Pd7Au2 (P-31m)

The starting structure is a calculated one from the Alexandria database (agm005532529).

Method
We optimised the atoms and lattice with plane-wave PBEsol in VASP, keeping the symmetry. We then ran the hybrid HSE06 (our DFT code) on the result. For comparison we relaxed it with the machine-learned potential SevenNet-l3i5 and r2SCAN (GPAW).

Computing times, on virtual CPUs of a shared AMD EPYC server
Method | k-points | One run
PBEsol (VASP) | 8×8×5 | not given
r2SCAN (GPAW) | 8×8×5 | not given
rMS-RPBEl (VASP) | 8×8×5 | not given
HSE06 (our DFT code) | 8×8×5 | 43 s on 8 CPUs
HSE12s (our DFT code) | 8×8×5 | 45 s on 8 CPUs
RPA@r2SCAN (VASP) | n/a | not given
SevenNet-l3i5 | n/a | under 1 s on 1 CPU
PBEsol+DMFT (w2dynamics) | 10×10×6 | not given
One run is the wall time to compute the 9-atom cell from scratch, at fixed geometry with those k-points, plus any analysis of its bands, orbitals and charges, which differs between methods. The RPA's time for a cell covers about twenty starts of its program, on the primitive cell and several k-meshes, which count as one run. DMFT's k-points and times are for primitive cells, which can have fewer atoms, and one run covers its bands and all the iterations of its loop.

HSE06 tends to make a metal's bands too wide and its moments too large, so a GGA is often nearer to measurement. The density of states is a broadened average over interpolated bands, and can be 20% or more from the value at the Fermi level itself.

Structure
The crystal is trigonal (P-31m). Its primitive cell in POSCAR format:
Pd7Au2
1.0
4.7983 0 0
-2.3992 4.1555 0
0 0 6.8005
Pd Au
7 2
Direct
0 0 0
0.3321 0 0.3366
0.6679 0 0.6634
0 0.3321 0.3366
0 0.6679 0.6634
0.6679 0.6679 0.3366
0.3321 0.3321 0.6634
0.3333 0.6667 0
0.6667 0.3333 0

Properties
Property | Method and value
Formation energy (eV/atom) | PBEsol gives −0.024, SevenNet-l3i5 gives −0.045, r2SCAN gives −0.028
Volume per atom (Å³) | PBEsol gives 15.07, SevenNet-l3i5 gives 16.03, r2SCAN gives 15.68
Bulk modulus (GPa) | SevenNet-l3i5 gives 160
Density of states at E_F (states/eV per atom) | PBEsol gives 1.61, HSE06 gives 1.06, r2SCAN gives 1.54
Highest phonon at Γ (cm⁻¹) | SevenNet-l3i5 gives 165

It has no band gap in PBEsol, and the states at the Fermi level are mainly Pd d. It has none in HSE06 or HSE12s either. Dynamical mean-field theory (PBEsol+DMFT in w2dynamics; U = 5.1 eV and J = 0.7 eV on Pd d) describes the paramagnet at 600 K. Such results depend on U and J. The paramagnet is a Fermi liquid. It has a mass enhancement of 1.2 and no large unscreened d moment.

Stability
At 0 K, PBEsol in our DFT code finds no imaginary vibration at the zone centre. The RPA's numerical error is about 5 meV per atom in a crystal with a clear gap and 15 in one without, or at times three times that, so it doesn't resolve smaller differences. In RPA@r2SCAN (VASP), at the PBEsol geometry and so with some strain energy, this crystal's formation energy from the elements is −0.033 eV/atom.